Crystal record: LiTaSe3 (Pnma)

This crystal was built from LiTaO3 (Pnma) by replacing O by Se.

Method
We optimised the atoms and lattice with plane-wave PBEsol in VASP, keeping the symmetry. We then ran the hybrid HSE06 (VASP) and r2SCAN (VASP) on the result. For comparison we relaxed it with the machine-learned potential MACE-MPA-0+D3(BJ).

Computing times, on virtual CPUs of a shared Intel Xeon server
Method | k-points | One run
PBEsol (VASP) | 3×2×4 | 3.9 min on 2 CPUs
r2SCAN (VASP) | 3×2×4 | 6.4 min on 2 CPUs
TASK (VASP) | 3×2×4 | 6.4 min on 2 CPUs
r2SCANh (VASP) | 2×1×2 | 5 min on 8 CPUs
HSE06 (VASP) | 2×1×2 | 5.3 min on 8 CPUs
MACE-MPA-0+D3(BJ) | n/a | under 1 s on 1 CPU
One run is the wall time to compute the 20-atom cell from scratch, at fixed geometry with those k-points, plus any analysis of its bands, orbitals and charges, which differs between methods.

A machine-learned potential finds that this structure, once disturbed, distorts and gains at least 68 meV per atom.

Structure
data_LiTaSe3
_symmetry_space_group_name_H-M 'Pnma'
_symmetry_Int_Tables_number 62
_cell_length_a 6.272
_cell_length_b 11.586
_cell_length_c 5.795
_cell_angle_alpha 90
_cell_angle_beta 90
_cell_angle_gamma 90
loop_
_atom_site_label
_atom_site_fract_x
_atom_site_fract_y
_atom_site_fract_z
Li1 0 0 0
Se1 0.0436 0.75 0.1781
Se2 0.3397 0.1019 0.1589
Ta1 0.1585 0.25 0.4126

Li has 4 Se at 2.51 to 2.60 Å; Ta has 6 Se at 2.42 to 2.69 Å.

Stability
At 0 K, PBEsol finds it unstable, with imaginary vibration at the zone centre (down to 140i cm⁻¹).

Properties
Band gap (eV): PBEsol gives 0.07, HSE06 gives 0.56, r2SCAN gives 0.20
Formation energy (eV/atom): PBEsol gives −0.715, MACE-MPA-0+D3(BJ) gives −0.756
Volume per atom (Å³): PBEsol gives 21.06, MACE-MPA-0+D3(BJ) gives 20.04
Bulk modulus (GPa): MACE-MPA-0+D3(BJ) gives 40
Highest TO phonon at Γ (cm⁻¹): PBEsol gives 424, MACE-MPA-0+D3(BJ) gives 449

The PBEsol gap is so narrow that the bands may be crossed or inverted.